Relaxed structures: SrAg2Te2

One point defect at a time was put into SrAg2Te2: Ag vacancy; Te vacancy; Sr interstitial. The perfect cell has 45 atoms. Its lattice was held, and the atoms relaxed.

SrAg2Te2 (P-3m1), relaxed in PBEsol:
{"group": "P-3m1", "cell": {"a": 4.628, "c": 7.545}, "sites": [["Ag", "2d", "1/3", "2/3", 0.6276], ["Sr", "1a", 0, 0, 0], ["Te", "2d", "1/3", "2/3", 0.2501]]}

SrAg2Te2 (P-3m1), relaxed in r2SCAN:
{"group": "P-3m1", "cell": {"a": 4.695, "c": 7.718}, "sites": [["Ag", "2d", "1/3", "2/3", 0.3785], ["Sr", "1a", 0, 0, 0], ["Te", "2d", "1/3", "2/3", 0.7519]]}

A neutral Ag vacancy in SrAg2Te2 (P-3m1), 45-atom cell, relaxed in PBEsol:
{"group": "R3m", "cell": {"a": 13.883, "c": 22.634}, "sites": [["Ag", "3a", 0, 0, 0.3489], ["Ag", "3a", 0, 0, 0.6776], ["Ag", "9b", 0.2207, 0.1103, 0.4336], ["Ag", "9b", 0.2209, 0.1105, 0.0975], ["Ag", "9b", 0.222, 0.4441, 0.4318], ["Ag", "18c", 0.0045, 0.335, 0.6778], ["Sr", "9b", 0.1073, 0.5537, 0.2242], ["Sr", "9b", 0.1089, 0.2179, 0.2212], ["Sr", "9b", 0.111, 0.5555, 0.556], ["Te", "3a", 0, 0, 0.1345], ["Te", "3a", 0, 0, 0.4745], ["Te", "3a", 0, 0, 0.8041], ["Te", "9b", 0.217, 0.1085, 0.9731], ["Te", "9b", 0.2215, 0.4429, 0.306], ["Te", "9b", 0.222, 0.111, 0.3075], ["Te", "18c", 0.0001, 0.3333, 0.8046]]}

A neutral Ag vacancy in SrAg2Te2 (P-3m1), 45-atom cell, relaxed in r2SCAN:
{"group": "R3m", "cell": {"a": 14.086, "c": 23.155}, "sites": [["Ag", "3a", 0, 0, 0.349], ["Ag", "3a", 0, 0, 0.6795], ["Ag", "9b", 0.2193, 0.1097, 0.0952], ["Ag", "9b", 0.2219, 0.4437, 0.4299], ["Ag", "9b", 0.2222, 0.1111, 0.4316], ["Ag", "18c", 0.004, 0.3347, 0.6805], ["Sr", "9b", 0.1089, 0.5544, 0.2235], ["Sr", "9b", 0.1091, 0.2182, 0.2214], ["Sr", "9b", 0.1105, 0.2211, 0.8901], ["Te", "3a", 0, 0, 0.1359], ["Te", "3a", 0, 0, 0.4735], ["Te", "3a", 0, 0, 0.8048], ["Te", "9b", 0.2209, 0.1105, 0.972], ["Te", "9b", 0.2215, 0.443, 0.3054], ["Te", "9b", 0.2222, 0.4443, 0.9733], ["Te", "18c", 0.0001, 0.3339, 0.4724]]}

A neutral Te vacancy in SrAg2Te2 (P-3m1), 45-atom cell, relaxed in PBEsol:
{"group": "R3m", "cell": {"a": 13.883, "c": 22.634}, "sites": [["Ag", "3a", 0, 0, 0.01], ["Ag", "3a", 0, 0, 0.3466], ["Ag", "3a", 0, 0, 0.6806], ["Ag", "9b", 0.14, 0.07, 0.11], ["Ag", "9b", 0.2205, 0.441, 0.1017], ["Ag", "9b", 0.2208, 0.4416, 0.4291], ["Ag", "18c", 0.0053, 0.3338, 0.3438], ["Sr", "9b", 0.1024, 0.5512, 0.217], ["Sr", "9b", 0.1083, 0.5542, 0.8908], ["Sr", "9b", 0.1099, 0.2199, 0.8909], ["Te", "3a", 0, 0, 0.4718], ["Te", "3a", 0, 0, 0.8046], ["Te", "9b", 0.218, 0.109, 0.6352], ["Te", "9b", 0.2211, 0.1105, 0.3059], ["Te", "9b", 0.2219, 0.4438, 0.6446], ["Te", "18c", 0.0148, 0.3418, 0.8016]]}

A neutral Te vacancy in SrAg2Te2 (P-3m1), 45-atom cell, relaxed in r2SCAN:
{"group": "R3m", "cell": {"a": 14.086, "c": 23.155}, "sites": [["Ag", "3a", 0, 0, 0.0088], ["Ag", "3a", 0, 0, 0.3487], ["Ag", "3a", 0, 0, 0.6822], ["Ag", "9b", 0.1374, 0.0687, 0.1081], ["Ag", "9b", 0.2206, 0.4413, 0.4284], ["Ag", "9b", 0.2208, 0.4416, 0.0978], ["Ag", "18c", 0.0002, 0.3372, 0.0131], ["Sr", "9b", 0.1046, 0.5523, 0.2179], ["Sr", "9b", 0.1063, 0.5532, 0.8908], ["Sr", "9b", 0.1102, 0.2203, 0.89], ["Te", "3a", 0, 0, 0.4723], ["Te", "3a", 0, 0, 0.8053], ["Te", "9b", 0.2189, 0.1094, 0.6359], ["Te", "9b", 0.2206, 0.1103, 0.304], ["Te", "9b", 0.2218, 0.4436, 0.6425], ["Te", "18c", 0.0121, 0.341, 0.8032]]}

A neutral Sr interstitial in SrAg2Te2 (P-3m1), 45-atom cell, relaxed in PBEsol:
46
Lattice="0 8.0154 7.5446 -6.9415 4.0077 -7.5446 -6.9415 -4.0077 7.5446" pbc="T T T"
Ag -4.975 2.521 -4.686
Ag -9.421 2.554 -4.656
Ag -7.154 6.704 -4.634
Te -4.637 2.435 -1.826
Te -9.278 2.716 -1.821
Te -6.833 6.474 -1.783
Sr -9.325 0.031 -0.06
Sr -9.185 7.907 -0.061
Sr -4.661 8.071 0.018
Sr -6.9 3.859 0.058
Sr -2.431 3.888 0.227
Te -4.699 5.337 1.93
Te -9.162 5.398 1.853
Te -7.112 9.279 1.877
Te -11.73 1.243 1.992
Te -2.453 1.221 1.999
Te -6.968 1.19 2.054
Ag -9.312 2.733 2.186
Ag -2.447 6.766 2.778
Ag -4.701 2.701 2.919
Ag -6.913 6.696 2.913
Ag -11.61 5.92 3.039
Sr -9.456 0.069 3.931
Ag -11.465 3.276 4.072
Ag -7.058 9.273 4.742
Ag -4.669 -2.507 4.793
Ag -2.267 1.383 4.824
Ag -13.71 5.096 4.816
Ag -9.465 5.254 4.801
Ag -4.746 5.347 4.769
Ag -2.305 9.023 4.875
Ag -6.79 1.442 4.957
Te -2.28 6.441 5.625
Te -7.056 -1.327 5.703
Te -7.078 6.602 5.708
Te -11.671 6.861 5.741
Te -9.242 2.586 5.797
Te -4.572 2.697 5.76
Sr -4.715 -0.004 7.643
Sr -6.994 3.984 7.616
Sr -4.647 7.741 7.613
Sr -0.145 7.984 7.594
Te -7.125 1.337 9.459
Te -4.592 4.988 9.526
Te -9.342 5.43 9.524
Ag -6.758 6.42 10.342
